Relaxed structures: RuAl8

The outermost plane of Al on both faces of a (100) film of RuAl8 was replaced by Ti, Co or Ga. The film has 27 atoms in its cell. They relaxed, at the in-plane lattice that an earlier step gave it.

A (100) film of RuAl8, about 13 Å thick ({110} on the underlying cubic axes), relaxed in PBEsol:
27
Lattice="3.9157 0 0 0 8.3855 0 0 0 24.343" pbc="T T F"
Al 0 2.862 6.62
Al 0 5.523 6.62
Al 0 0 6.682
Ru 1.958 4.193 7.827
Al 1.958 1.499 8.018
Al 1.958 6.886 8.018
Al 0 2.885 9.286
Al 0 5.501 9.286
Al 0 0 9.482
Al 1.958 4.193 10.624
Al 1.958 1.363 10.837
Al 1.958 7.023 10.837
Ru 0 0 12.172
Al 0 2.763 12.172
Al 0 5.623 12.172
Al 1.958 1.363 13.506
Al 1.958 7.023 13.506
Al 1.958 4.193 13.719
Al 0 0 14.861
Al 0 2.885 15.057
Al 0 5.501 15.057
Al 1.958 1.499 16.325
Al 1.958 6.886 16.325
Ru 1.958 4.193 16.516
Al 0 0 17.661
Al 0 2.862 17.723
Al 0 5.523 17.723

A (100) film of RuAl8, about 13 Å thick ({110} on the underlying cubic axes), relaxed in r2SCAN:
27
Lattice="3.9157 0 0 0 8.3855 0 0 0 24.343" pbc="T T F"
Al 0 2.858 6.644
Al 0 5.528 6.644
Al 0 0 6.701
Ru 1.958 4.193 7.839
Al 1.958 1.491 8.032
Al 1.958 6.894 8.032
Al 0 2.881 9.302
Al 0 5.504 9.302
Al 0 0 9.487
Al 1.958 4.193 10.633
Al 1.958 1.364 10.836
Al 1.958 7.022 10.836
Ru 0 0 12.172
Al 0 2.762 12.172
Al 0 5.624 12.172
Al 1.958 1.364 13.507
Al 1.958 7.022 13.507
Al 1.958 4.193 13.71
Al 0 0 14.856
Al 0 2.881 15.041
Al 0 5.504 15.041
Al 1.958 1.491 16.311
Al 1.958 6.894 16.311
Ru 1.958 4.193 16.504
Al 0 0 17.642
Al 0 2.858 17.699
Al 0 5.528 17.699

A (100) film of RuAl8, about 13 Å thick ({110} on the underlying cubic axes), with Ti for the outermost Al, spin-polarized, relaxed in PBEsol:
27
Lattice="3.9157 0 0 0 8.3855 0 0 0 24.106" pbc="T T F"
Ti 0 2.95 6.472
Ti 0 5.435 6.472
Ti 0 0 6.618
Al 1.958 1.478 7.806
Ru 1.958 4.193 7.824
Al 1.958 6.908 7.806
Al 0 2.847 9.135
Al 0 5.539 9.135
Al 0 0 9.334
Al 1.958 4.193 10.532
Al 1.958 1.353 10.726
Al 1.958 7.033 10.726
Ru 0 0 12.053
Al 0 2.741 12.053
Al 0 5.644 12.053
Al 1.958 1.353 13.38
Al 1.958 7.033 13.38
Al 1.958 4.193 13.574
Al 0 0 14.772
Al 0 2.847 14.971
Al 0 5.539 14.971
Al 1.958 1.478 16.3
Ru 1.958 4.193 16.282
Al 1.958 6.908 16.3
Ti 0 0 17.488
Ti 0 2.95 17.634
Ti 0 5.435 17.634

A (100) film of RuAl8, about 13 Å thick ({110} on the underlying cubic axes), with Ti for the outermost Al, spin-polarized, relaxed in r2SCAN (doubtful):
27
Lattice="3.9157 0 0 0 8.3855 0 0 0 24.106" pbc="T T F"
Ti 0 2.93 6.449
Ti 0 5.455 6.449
Ti 0 0 6.571
Ru 1.958 4.193 7.825
Al 1.958 1.473 7.854
Al 1.958 6.913 7.854
Al 0 2.851 9.157
Al 0 5.535 9.157
Al 0 0 9.347
Al 1.958 4.193 10.552
Al 1.958 1.359 10.722
Al 1.958 7.027 10.722
Ru 0 0 12.053
Al 0 2.743 12.053
Al 0 5.643 12.053
Al 1.958 1.359 13.384
Al 1.958 7.027 13.384
Al 1.958 4.193 13.554
Al 0 0 14.759
Al 0 2.851 14.949
Al 0 5.535 14.949
Al 1.958 1.473 16.252
Ru 1.958 4.193 16.281
Al 1.958 6.913 16.252
Ti 0 0 17.535
Ti 0 2.93 17.657
Ti 0 5.455 17.657

A (100) film of RuAl8, about 13 Å thick ({110} on the underlying cubic axes), with Co for the outermost Al, spin-polarized, relaxed in PBEsol:
27
Lattice="3.9157 0 0 0 8.3855 0 0 0 24.106" pbc="T T F"
Co 0 3.002 6.935
Co 0 5.384 6.935
Co 0 0 7.081
Al 1.958 1.483 7.422
Al 1.958 6.902 7.422
Ru 1.958 4.193 7.872
Al 0 2.781 9.171
Al 0 5.605 9.171
Al 0 0 9.341
Al 1.958 4.193 10.501
Al 1.958 1.344 10.713
Al 1.958 7.041 10.713
Ru 0 0 12.053
Al 0 2.743 12.053
Al 0 5.643 12.053
Al 1.958 1.344 13.393
Al 1.958 7.041 13.393
Al 1.958 4.193 13.605
Al 0 0 14.765
Al 0 2.781 14.935
Al 0 5.605 14.935
Ru 1.958 4.193 16.234
Al 1.958 1.483 16.684
Al 1.958 6.902 16.684
Co 0 0 17.025
Co 0 3.002 17.171
Co 0 5.384 17.171

A (100) film of RuAl8, about 13 Å thick ({110} on the underlying cubic axes), with Co for the outermost Al, spin-polarized, relaxed in r2SCAN (doubtful):
27
Lattice="3.9157 0 0 0 8.3855 0 0 0 24.106" pbc="T T F"
Co 0 2.946 6.78
Co 0 5.439 6.78
Co 0 0 7.054
Al 1.958 1.437 7.626
Al 1.958 6.948 7.626
Ru 1.958 4.193 7.908
Al 0 2.817 9.158
Al 0 5.568 9.158
Al 0 0 9.376
Al 1.958 4.193 10.549
Al 1.958 1.35 10.713
Al 1.958 7.036 10.713
Ru 0 0 12.053
Al 0 2.724 12.053
Al 0 5.661 12.053
Al 1.958 1.35 13.393
Al 1.958 7.036 13.393
Al 1.958 4.193 13.557
Al 0 0 14.73
Al 0 2.817 14.948
Al 0 5.568 14.948
Ru 1.958 4.193 16.198
Al 1.958 1.437 16.48
Al 1.958 6.948 16.48
Co 0 0 17.052
Co 0 2.946 17.326
Co 0 5.439 17.326

A (100) film of RuAl8, about 13 Å thick ({110} on the underlying cubic axes), with Ga for the outermost Al, relaxed in PBEsol:
27
Lattice="3.9157 0 0 0 8.3855 0 0 0 24.106" pbc="T T F"
Ga 0 2.888 6.479
Ga 0 5.497 6.479
Ga 0 0 6.61
Al 1.958 1.509 7.868
Ru 1.958 4.193 7.876
Al 1.958 6.876 7.868
Al 0 2.873 9.167
Al 0 5.512 9.167
Al 0 0 9.371
Al 1.958 4.193 10.539
Al 1.958 1.356 10.722
Al 1.958 7.03 10.722
Ru 0 0 12.053
Al 0 2.744 12.053
Al 0 5.641 12.053
Al 1.958 1.356 13.384
Al 1.958 7.03 13.384
Al 1.958 4.193 13.567
Al 0 0 14.735
Al 0 2.873 14.939
Al 0 5.512 14.939
Al 1.958 1.509 16.238
Ru 1.958 4.193 16.23
Al 1.958 6.876 16.238
Ga 0 0 17.496
Ga 0 2.888 17.627
Ga 0 5.497 17.627

A (100) film of RuAl8, about 13 Å thick ({110} on the underlying cubic axes), with Ga for the outermost Al, relaxed in r2SCAN:
27
Lattice="3.9157 0 0 0 8.3855 0 0 0 24.106" pbc="T T F"
Ga 0 2.877 6.512
Ga 0 5.508 6.512
Ga 0 0 6.638
Al 1.958 1.5 7.889
Ru 1.958 4.193 7.864
Al 1.958 6.886 7.889
Al 0 2.873 9.187
Al 0 5.513 9.187
Al 0 0 9.378
Al 1.958 4.193 10.542
Al 1.958 1.358 10.723
Al 1.958 7.028 10.723
Ru 0 0 12.053
Al 0 2.747 12.053
Al 0 5.638 12.053
Al 1.958 1.358 13.383
Al 1.958 7.028 13.383
Al 1.958 4.193 13.564
Al 0 0 14.728
Al 0 2.873 14.919
Al 0 5.513 14.919
Al 1.958 1.5 16.217
Ru 1.958 4.193 16.242
Al 1.958 6.886 16.217
Ga 0 0 17.468
Ga 0 2.877 17.594
Ga 0 5.508 17.594
